Relaxed structures: HfTiN2

In HfTiN2, every Ti atom was replaced by Cr, Zr or Nb. Each began in the structure of HfTiN2, and the atoms and the lattice relaxed within its symmetry.

HfZrN2 (P-6m2), held on the lattice of HfTiN2, relaxed in PBEsol (GPAW):
{"group": "P-6m2", "cell": {"a": 3.035, "c": 5.235}, "sites": [["Hf", "1c", "1/3", "2/3", 0], ["N", "2g", 0, 0, 0.2485], ["Zr", "1f", "2/3", "1/3", 0.5]]}
